Relaxed structures: MgCuSi

In MgCuSi, one Si atom in 9 (next to 6 Cu and 3 Mg) was replaced by Ge or Sn. All runs used one cell of 27 atoms, in which the atoms and the lattice relaxed.

MgCuSi (P31m), relaxed in r2SCAN (VASP):
{"group": "P31m", "cell": {"a": 6.284, "c": 3.972}, "sites": [["Cu", "3c", 0, 0.7608, 0.0009], ["Mg", "3c", 0, 0.4333, 0.4994], ["Si", "1a", 0, 0, 0.5003], ["Si", "2b", "1/3", "2/3", 0.9993]]}

MgCuSi (P31m), relaxed in PBEsol (VASP):
{"group": "P31m", "cell": {"a": 6.261, "c": 3.973}, "sites": [["Cu", "3c", 0, 0.7612, 0.0002], ["Mg", "3c", 0, 0.434, 0.5], ["Si", "1a", 0, 0, 0.4998], ["Si", "2b", "1/3", "2/3", 0.9998]]}

Ge substituting for Si (next to 6 Cu and 3 Mg) in MgCuSi (P31m), 1 in 9, relaxed in r2SCAN (VASP):
{"group": "R3m", "cell": {"a": 10.881, "c": 12.004}, "sites": [["Cu", "9b", 0.1595, 0.0797, 0.6665], ["Cu", "9b", 0.1609, 0.0804, 0.9946], ["Cu", "9b", 0.1611, 0.0806, 0.3387], ["Ge", "3a", 0, 0, 0.1668], ["Mg", "9b", 0.0422, 0.5211, 0.834], ["Mg", "9b", 0.0432, 0.5216, 0.5001], ["Mg", "9b", 0.0439, 0.5219, 0.166], ["Si", "3a", 0, 0, 0.5014], ["Si", "3a", 0, 0, 0.8318], ["Si", "18c", 0.0004, 0.3335, 0.6668]]}

Ge substituting for Si (next to 6 Cu and 3 Mg) in MgCuSi (P31m), 1 in 9, relaxed in PBEsol (VASP):
{"group": "R3m", "cell": {"a": 10.845, "c": 12.004}, "sites": [["Cu", "9b", 0.1594, 0.0797, 0.6668], ["Cu", "9b", 0.1605, 0.0802, 0.994], ["Cu", "9b", 0.1606, 0.0803, 0.3386], ["Ge", "3a", 0, 0, 0.1665], ["Mg", "9b", 0.0419, 0.5209, 0.8341], ["Mg", "9b", 0.0427, 0.5214, 0.5], ["Mg", "9b", 0.0438, 0.5219, 0.1661], ["Si", "3a", 0, 0, 0.5018], ["Si", "3a", 0, 0, 0.8316], ["Si", "18c", 0.0004, 0.3336, 0.6668]]}

Sn substituting for Si (next to 6 Cu and 3 Mg) in MgCuSi (P31m), 1 in 9, relaxed in r2SCAN (VASP):
{"group": "R3m", "cell": {"a": 10.905, "c": 12.199}, "sites": [["Cu", "9b", 0.1593, 0.0796, 0.668], ["Cu", "9b", 0.1624, 0.0812, 0.3456], ["Cu", "9b", 0.163, 0.0815, 0.9844], ["Mg", "9b", 0.0265, 0.5132, 0.8364], ["Mg", "9b", 0.0405, 0.5202, 0.5003], ["Mg", "9b", 0.0422, 0.5211, 0.1648], ["Si", "3a", 0, 0, 0.5046], ["Si", "3a", 0, 0, 0.8287], ["Si", "18c", 0.0014, 0.3343, 0.6672], ["Sn", "3a", 0, 0, 0.165]]}

Sn substituting for Si (next to 6 Cu and 3 Mg) in MgCuSi (P31m), 1 in 9, relaxed in PBEsol (VASP):
{"group": "R3m", "cell": {"a": 10.864, "c": 12.202}, "sites": [["Cu", "9b", 0.1593, 0.0797, 0.6678], ["Cu", "9b", 0.1618, 0.0809, 0.3455], ["Cu", "9b", 0.1622, 0.0811, 0.9845], ["Mg", "9b", 0.0269, 0.5135, 0.8366], ["Mg", "9b", 0.0402, 0.5201, 0.5002], ["Mg", "9b", 0.0419, 0.521, 0.1649], ["Si", "3a", 0, 0, 0.505], ["Si", "3a", 0, 0, 0.8282], ["Si", "18c", 0.0015, 0.3346, 0.6673], ["Sn", "3a", 0, 0, 0.165]]}
